Computed properties of BaMgYTaO6 (F-43m)

This crystal was derived from BaMgLaTaO6 (F-43m) by replacing La by Y.

How was it computed?
HSE06: hybrid DFT (VASP), gave the structure
r2SCAN: meta-GGA DFT (VASP), relaxed for itself
MACE-MPA-0: machine-learned potential, relaxed for itself

Computing times, on virtual CPUs of a shared AMD EPYC server
Method | k-points | One run
HSE06 (VASP) | 3×3×3 | not given
r2SCAN (VASP) | 5×5×5 | not given
MS2 (GPAW) | 5×5×5 | 5.6 min on 2 CPUs
B1WC (VASP) | 3×3×3 | not given
HSE06+BSE (VASP) | 5×5×5 | not given
MACE-MPA-0 | n/a | under 1 s on 1 CPU
One run is the wall time to compute the 10-atom cell from scratch, at fixed geometry with those k-points, plus any analysis of its bands, orbitals and charges, which differs between methods. Semilocal runs correct the energies, forces and stresses of HSE06 (VASP) for a coarse k-mesh, and a single run's time leaves them out. The time of a method with +BSE in its name includes its semilocal bands and screening, but not the run whose gap it borrows.

A machine-learned potential finds that this structure, once disturbed, distorts and gains at least 158 meV per atom. The HSE06 k-mesh is coarse, which can put its gap about 0.05 eV off.

Where are the atoms?
The crystal is cubic (F-43m). Its primitive cell in JSON:
{"lattice_angstrom": [[0.0, 3.9823, 3.9823], [3.9823, 0.0, 3.9823], [3.9823, 3.9823, 0.0]], "species": ["O", "O", "O", "O", "O", "O", "Mg", "Ba", "Y", "Ta"], "fractional": [[0.4966, 0.0034, 0.0034], [0.4966, 0.4966, 0.0034], [0.0034, 0.4966, 0.4966], [0.0034, 0.0034, 0.4966], [0.0034, 0.4966, 0.0034], [0.4966, 0.0034, 0.4966], [0.75, 0.75, 0.75], [0.0, 0.0, 0.0], [0.5, 0.5, 0.5], [0.25, 0.25, 0.25]]}

What does the calculation predict?
Property | Method and value
Band gap (eV) | HSE06 gives 4.55, r2SCAN gives 3.52
Formation energy (eV/atom) | HSE06 gives −3.045, r2SCAN gives −3.231, MACE-MPA-0 gives −3.041
Volume per atom (Å³) | HSE06 gives 12.63, r2SCAN gives 12.69, MACE-MPA-0 gives 13.09
Harmonic-mean electron mass (m_e) | r2SCAN gives 0.725

In HSE06 the gap is direct; the valence edge is mainly O p; the conduction edge is mainly Y d. Excitons were added by the Bethe-Salpeter equation (HSE06+BSE, in VASP), on PBEsol bands moved rigidly to the gap of HSE06. The equation's k-mesh and limited bands can put its refractive index 5% off, or 10% near the absorption edge. HSE06's gap is often 1 to 3 eV too narrow in a wide-gap crystal, and about 1 eV in a thin film, which puts the excitons too low by as much, and an index up to 15% too high. In HSE06+BSE, the mean refractive index at 589 nm is 2.29.

What is known of its stability?
At 0 K, PBEsol in the program VASP finds it unstable, with imaginary vibration at the zone centre (down to 280i cm⁻¹).